Ag3In2GaTe6 (C2)

This crystal was derived from AgGaTe2 (P-4m2) by replacing 66.7% of the Ga by In in an ordered pattern.

How was it computed?
Structure relaxed by r2SCAN in our DFT code. Also run on that structure: the hybrid HSE06 (VASP). Relaxed separately: PBEsol (our DFT code).

Computing times, on virtual CPUs of a shared AMD EPYC server
Method | k-points | One run
r2SCAN (our DFT code) | 4×4×3 | 2.3 min on 1 CPU
PBEsol (our DFT code) | 4×4×3 | 89 s on 1 CPU
r2SCAN+D3(BJ)-ATM (our DFT code) | 4×4×3 | 57 s on 1 CPU
PBE0 (VASP) | 2×2×2 | not given
HSE06 (VASP) | 2×2×2 | not given
One run is the wall time to compute the 12-atom cell from scratch, at fixed geometry with those k-points, plus any analysis of its bands, orbitals and charges, which differs between methods.

Spin-orbit coupling is left out of the properties listed below, though the crystal holds Te.

Where are the atoms?
data_Ag3In2GaTe6
_symmetry_space_group_name_H-M 'C2'
_symmetry_Int_Tables_number 5
_cell_length_a 14.573
_cell_length_b 6.33
_cell_length_c 9.124
_cell_angle_alpha 90
_cell_angle_beta 110.29
_cell_angle_gamma 90
loop_
_atom_site_label
_atom_site_fract_x
_atom_site_fract_y
_atom_site_fract_z
In1 0.1643 0.4996 0.8281
Ga1 0 0.0003 0.5
Ag1 0 0.0033 0
Ag2 0.1663 0.4986 0.3388
Te1 0.1648 0.7471 0.0864
Te2 0.3391 0.2662 0.4233
Te3 0.0037 0.2366 0.2607

What does the calculation predict?
Band gap (eV): r2SCAN gives 0.21, HSE06 gives 0.64, PBEsol gives 0.00
Formation energy (eV/atom): r2SCAN gives −0.346, PBEsol gives −0.207
Volume per atom (Å³): r2SCAN gives 32.89, PBEsol gives 31.93
Bulk modulus (GPa): PBEsol gives 46
Shear modulus (GPa): PBEsol gives 14
Debye temperature from elasticity (K): PBEsol gives 163

The r2SCAN gap is so narrow that the bands may be crossed or inverted. PBE0 typically makes a semiconductor's gap 0.5 eV too wide. The hybrid PBE0 in the program VASP disagrees on the band gap, giving 1.21 eV.

What is known of its stability?
At 0 K, r2SCAN finds no imaginary vibration at the zone centre.